Relaxed structures: WS3

Hydrostatic pressure was applied to WS3. The atoms and the lattice relaxed at each pressure.

WS3 (P4/ncc), at 1.5 GPa, relaxed in PBEsol (Quantum ESPRESSO):
{"group": "P4/ncc", "origin": 2, "cell": {"a": 5.804, "c": 10.503}, "sites": [["S", "4c", 0.25, 0.25, 0.4955], ["S", "8f", 0.1132, 0.6132, 0.25], ["W", "4c", 0.25, 0.25, 0.1969]]}

WS3 (P4/ncc), at 3 GPa, relaxed in PBEsol (Quantum ESPRESSO):
{"group": "P4/ncc", "origin": 2, "cell": {"a": 5.854, "c": 9.686}, "sites": [["S", "4c", 0.25, 0.25, 0.4848], ["S", "8f", 0.1164, 0.6164, 0.25], ["W", "4c", 0.25, 0.25, 0.2052]]}

WS3 (P4/ncc), at 6 GPa, relaxed in PBEsol (Quantum ESPRESSO):
{"group": "P4/ncc", "origin": 2, "cell": {"a": 5.864, "c": 9.251}, "sites": [["S", "4c", 0.25, 0.25, 0.4827], ["S", "8f", 0.1194, 0.6194, 0.25], ["W", "4c", 0.25, 0.25, 0.217]]}
